Computed properties of In3GaSb4 (R3m)

The starting structure is that of InSb (F-43m), with 1/4 of the In replaced by Ga in one ordered arrangement.

Structure relaxed by PBE in the program VASP. Relaxed separately: the machine-learned potential PET-MAD-S 1.6.

Computing times, on virtual CPUs of a shared server
Method | k-points | One run
PBE (VASP) | 6×6×6 | 3.4 min on 8 CPUs
PET-MAD-S 1.6 | n/a | under 1 s on 1 CPU
One run is the wall time to compute the 16-atom cell from scratch, at fixed geometry with those k-points, plus any analysis of its bands, orbitals and charges, which differs between methods.

The crystal is trigonal (R3m). Its primitive cell in POSCAR format:
In3GaSb4
1.0
0 -4.0075 -2.3138
0 4.0075 -2.3138
30.1266 1.3358 2.3138
Ga In Sb
2 6 8
Direct
0.0028 0.5014 0.5042
0.7466 0.8733 0.6199
0.999 0.9995 0.9986
0.7511 0.3756 0.1267
0.5032 0.7516 0.2547
0.2552 0.1276 0.3828
0.4949 0.2475 0.7424
0.247 0.6235 0.8704
0.0625 0.0312 0.0937
0.8145 0.4072 0.2217
0.5665 0.7832 0.3497
0.3187 0.1593 0.478
0.0627 0.5313 0.594
0.8065 0.9032 0.7097
0.5584 0.2792 0.8376
0.3104 0.6552 0.9657

In has 4 Sb at 2.85 to 2.87 Å; Ga has 4 Sb at 2.71 to 2.79 Å.

At 0 K, PET-MAD-S 1.6 finds no imaginary vibration in a supercell of 64 atoms.

Property | Method and value
Formation energy (eV/atom) | PBE gives −0.116, PET-MAD-S 1.6 gives −0.224
Volume per atom (Å³) | PBE gives 34.92, PET-MAD-S 1.6 gives 33.50
Bulk modulus (GPa) | PET-MAD-S 1.6 gives 44

It has no band gap in PBE.